Ba4Li3AgSb4 (Imm2)

Ba4Li3AgSb4 was derived from BaAgP (P63/mmc) by replacing 75% of the Ag by Li in an ordered pattern, then replacing P by Sb.

Method
Our DFT code relaxed the cell in r2SCAN, with our DFT code's soft PAW datasets, plane waves to 500 eV, Gaussian smearing of 0.02 eV. That geometry also served for the hybrid HSE06 (our DFT code) and the hybrid HISS+SOC (our DFT code). A copy was also relaxed with PBEsol (our DFT code).

Computing times, on virtual CPUs of a shared AMD EPYC server
Method | k-points | One run
r2SCAN (our DFT code) | 6×6×6 | 4.4 min on 1 CPU
PBEsol (our DFT code) | 6×6×6 | 2.5 min on 1 CPU
r2SCAN+rVV10 (our DFT code) | 6×6×6 | 55 s on 2 CPUs
TASK (VASP) | 6×6×6 | not given
HSE06 (our DFT code) | 3×3×3 | 74 s on 2 CPUs
HISS+SOC (our DFT code) | 3×3×3 | 2.9 min on 8 CPUs
One run is the wall time to compute the 12-atom cell from scratch, at fixed geometry with those k-points, plus any analysis of its bands, orbitals and charges, which differs between methods.

HISS is a doubly range-separated hybrid on PBE, with exact exchange only at middle range.

Structure
The crystal is orthorhombic, Imm2 (No. 44), with a = 4.901 Å, b = 18.463 Å, c = 8.488 Å. Its sites are Sb 2b (1/2, 0, 0.170), 2a (0, 0, 0.663), 4d (0, 0.2481, 0.334); Li 4d (0, 0.2528, 0.667), 2a (0, 0, 0.330); Ag 2b (0, 1/2, 0.335); Ba 4d (0, 0.1236, 0.996), 4d (0, 0.3739, 0.005).

Properties
Property | Method and value
Band gap (eV) | r2SCAN gives 0.83, HSE06 gives 1.05, PBEsol gives 0.45, HISS+SOC gives 1.01
Formation energy (eV/atom) | r2SCAN gives −1.097, PBEsol gives −0.928
Volume per atom (Å³) | r2SCAN gives 32.00, PBEsol gives 30.53
Bulk modulus (GPa) | PBEsol gives 36
Harmonic-mean hole mass (m_e) | r2SCAN gives 0.24, PBEsol gives 0.20
Shear modulus (GPa) | PBEsol gives 26
Debye temperature from elasticity (K) | PBEsol gives 234
Highest TO phonon at Γ (cm⁻¹) | r2SCAN gives 344, PBEsol gives 354

In r2SCAN the gap is indirect; the valence edge is mainly Sb p. TASK in the program VASP disagrees on the band gap, giving 1.40 eV.

Stability
At 0 K, r2SCAN finds no imaginary vibration at the zone centre.